Crystal record: KLaCrO3 (Imm2)

KLaCrO3 was derived from KScCuO3 (Imm2; itself made from Sr2CuO3 by substitution) by replacing Sc by Y, then replacing Cu by Pd, then replacing Pd by Cr, then replacing Y by La.

The DFT code relaxed the cell in PBEsol, with the DFT code's soft PAW datasets, plane waves to 420 eV, Gaussian smearing of 0.1 eV. That geometry also served for r2SCAN and the hybrid HSE06. A copy was also relaxed with the machine-learned potential MACE-MPA-0.

Computing times, on virtual CPUs of a shared Intel Xeon (Granite Rapids) server
Method | k-points | One run
PBEsol | 11×11×11 | 57 s on 8 CPUs
r2SCAN | 11×11×11 | 4 min on 2 CPUs
HSE06 | 6×6×6 | 6 min on 2 CPUs
MACE-MPA-0 | n/a | under 1 s on 1 CPU
One run is the wall time to compute the 6-atom cell from scratch, at fixed geometry with those k-points, plus any analysis of its bands, orbitals and charges, which differs between methods.

A machine-learned potential finds that this structure, once disturbed, distorts and gains at least 13 meV per atom. The density of states is a broadened average over interpolated bands, and can be 20% or more from the value at the Fermi level itself. PBEsol often misses the gap of magnetic compounds like this one. Bulk KLaCrO3 was computed with parallel spins. At its relaxed geometry under PBEsol, the lower of two antiparallel starts ends about 115 meV per magnetic atom lower, so the moment, gap and stability given are not the ground state's.

Orthorhombic, Imm2 (No. 44), with a = 3.640 Å, b = 3.816 Å, c = 12.467 Å
O 2a (0, 0, 0.9913), 2b (1/2, 0, 0.3483), 2b (0, 1/2, 0.1631)
K 2b (1/2, 0, 0.1447)
La 2b (0, 1/2, 0.3454)
Cr 2b (0, 1/2, 0.0073)

Property | Method and value
Formation energy (eV/atom) | PBEsol gives −2.182
Spin moment per atom (μB) | PBEsol gives 0.51, r2SCAN gives 0.66, HSE06 gives 0.67
Volume per atom (Å³) | PBEsol gives 14.43, MACE-MPA-0 gives 15.71
Density of states at E_F (states/eV per atom) | PBEsol gives 0.39, r2SCAN gives 0.15

It has no band gap in PBEsol, and the states at the Fermi level are mainly Cr d.

At 0 K, MACE-MPA-0 finds it unstable, with imaginary vibration at the zone centre (down to 124i cm⁻¹).